Hexagonal Nb2AuC from first principles

The starting structure is a calculated one, made by putting other elements into a structure from the Materials Project or the Crystallography Open Database and relaxing it with the learned potential PET-OMat.

The geometry is from r2SCAN (our DFT code, 500 eV cutoff) under symmetry constraints. Values from the hybrid HSE06 (our DFT code) follow a separate relaxation.

Computing times, on virtual CPUs of a shared AMD EPYC server
Method | k-points | One run
r2SCAN (our DFT code) | 14×14×3 | 36 s on 1 CPU
TM (VASP) | 14×14×3 | not given
r2SCAN+SOC (our DFT code) | 14×14×3 | 71 s on 1 CPU
HSE06 (our DFT code) | 11×11×3 | 32 s on 6 CPUs
HISS (our DFT code) | 11×11×3 | 35 s on 6 CPUs
PBEsol+DMFT (w2dynamics) | 16×16×4 | not given
One run is the wall time to compute the 8-atom cell from scratch, at fixed geometry with those k-points, plus any analysis of its bands, orbitals and charges, which differs between methods. DMFT's k-points and times are for primitive cells, which can have fewer atoms, and one run covers its bands and all the iterations of its loop.

The formation energy's elemental references include diamond-cubic C. The resistivity is only the part that phonons cause in a perfect, ordered crystal, by the Boltzmann equation with harmonic phonons and no thermal expansion. In tests, half of 74 compounds measured 1.1 to 2 times r2SCAN's value, or 1.2 to 2.1 times PBEsol's, in part from their defects. A quarter measured more, carbides often several times as much, and a few about a third less than was computed. Spin-orbit coupling is left out, and can matter with Au: in tests with Ta, W, Re, Ir and Pt, leaving it out put the resistivity 4 to 36% low. The mean over directions is the inverse of the mean conductivity, and is near a polycrystal's value. HSE06 tends to make a metal's bands too wide and its moments too large, so a GGA is often nearer to measurement.

The crystal is hexagonal (P63/mmc). Its primitive cell in POSCAR format:
Nb2AuC
1.0
3.1623 0 0
-1.5811 2.7386 0
0 0 13.8333
C Nb Au
2 4 2
Direct
0 0 0
0 0 0.5
0.3333 0.6667 0.5858
0.6667 0.3333 0.4142
0.6667 0.3333 0.0858
0.3333 0.6667 0.9142
0.3333 0.6667 0.25
0.6667 0.3333 0.75

At 0 K, r2SCAN finds no imaginary vibration in a supercell of 400 atoms.

Property | Method and value
Formation energy (eV/atom) | r2SCAN gives −0.502, HSE06 gives −0.515
Volume per atom (Å³) | r2SCAN gives 14.98, HSE06 gives 14.79
Resistivity from phonons at 300 K (mean over directions), in μΩ cm | r2SCAN gives 20.5

It has no band gap in r2SCAN, and the states at the Fermi level are mainly Nb d. It has none in HSE06 or HISS either. Dynamical mean-field theory (PBEsol+DMFT in w2dynamics; U = 3 eV and J = 0.48 eV on Nb d) describes the paramagnet at 600 K. Such results depend on U and J. The paramagnet is a Fermi liquid. It has a mass enhancement of 1.1 and no large unscreened d moment.

The measured lattice constant a is 3.175 Å (Ding et al., 2023), while r2SCAN gives 3.162 Å. The measured lattice constant c is 14.062 Å (Ding et al., 2023), while r2SCAN gives 13.833 Å.